Relaxed structures: SrPd2GaSn

One point defect at a time was put into SrPd2GaSn: Pd vacancy (4-fold site); Sn vacancy. The perfect cell has 30 atoms. Its lattice was held, and the atoms relaxed.

SrPd2GaSn (P4/nmm), relaxed in PBEsol (VASP):
{"group": "P4/nmm", "origin": 2, "cell": {"a": 4.623, "c": 9.943}, "sites": [["Ga", "2b", 0.25, 0.75, 0.5], ["Pd", "2a", 0.25, 0.75, 0], ["Pd", "2c", 0.25, 0.25, 0.3978], ["Sn", "2c", 0.25, 0.25, 0.1324], ["Sr", "2c", 0.25, 0.25, 0.7494]]}

A neutral Pd vacancy (4-fold site) in SrPd2GaSn (P4/nmm), 30-atom cell, relaxed in PBEsol (VASP):
{"group": "C222", "cell": {"a": 6.538, "b": 19.615, "c": 9.943}, "sites": [["Ga", "2c", 0, 0.5, 0.5], ["Ga", "2d", 0, 0, 0.5], ["Ga", "4h", 0, 0.1605, 0.5], ["Ga", "4h", 0, 0.3405, 0.5], ["Pd", "2b", 0, 0.5, 0], ["Pd", "4g", 0, 0.1746, 0], ["Pd", "4g", 0, 0.3312, 0], ["Pd", "4k", 0.25, 0.25, 0.5876], ["Pd", "8l", 0.2477, 0.0803, 0.3824], ["Sn", "4k", 0.25, 0.25, 0.8549], ["Sn", "8l", 0.2312, 0.0817, 0.1151], ["Sr", "4k", 0.25, 0.25, 0.256], ["Sr", "8l", 0.2429, 0.4185, 0.751]]}

A neutral Pd vacancy (4-fold site) in SrPd2GaSn (P4/nmm), 30-atom cell, relaxed in r2SCAN (VASP):
{"group": "C222", "cell": {"a": 6.59, "b": 19.769, "c": 10.035}, "sites": [["Ga", "2c", 0, 0.5, 0.5], ["Ga", "2d", 0, 0, 0.5], ["Ga", "4h", 0, 0.1607, 0.5], ["Ga", "4h", 0, 0.3405, 0.5], ["Pd", "2b", 0, 0.5, 0], ["Pd", "4g", 0, 0.173, 0], ["Pd", "4g", 0, 0.3299, 0], ["Pd", "4k", 0.25, 0.25, 0.5881], ["Pd", "8l", 0.248, 0.0804, 0.3841], ["Sn", "4k", 0.25, 0.25, 0.8561], ["Sn", "8l", 0.2381, 0.0831, 0.1172], ["Sr", "4k", 0.25, 0.25, 0.2569], ["Sr", "8l", 0.2462, 0.4186, 0.7521]]}

A neutral Sn vacancy in SrPd2GaSn (P4/nmm), 30-atom cell, relaxed in PBEsol (VASP):
{"group": "Cmm2", "cell": {"a": 6.538, "b": 19.615, "c": 9.943}, "sites": [["Ga", "4c", 0.25, 0.25, 0.4983], ["Ga", "8f", 0.2211, 0.4275, 0.5131], ["Pd", "2a", 0, 0, 0.3954], ["Pd", "2b", 0, 0.5, 0.6988], ["Pd", "4c", 0.25, 0.25, 0.9978], ["Pd", "4e", 0, 0.1585, 0.5991], ["Pd", "4e", 0, 0.3367, 0.3963], ["Pd", "8f", 0.213, 0.4284, 0.9734], ["Sn", "2a", 0, 0, 0.1108], ["Sn", "4e", 0, 0.1593, 0.8772], ["Sn", "4e", 0, 0.3358, 0.1236], ["Sr", "2a", 0, 0, 0.7505], ["Sr", "2b", 0, 0.5, 0.2396], ["Sr", "4e", 0, 0.1594, 0.2547], ["Sr", "4e", 0, 0.3307, 0.7489]]}
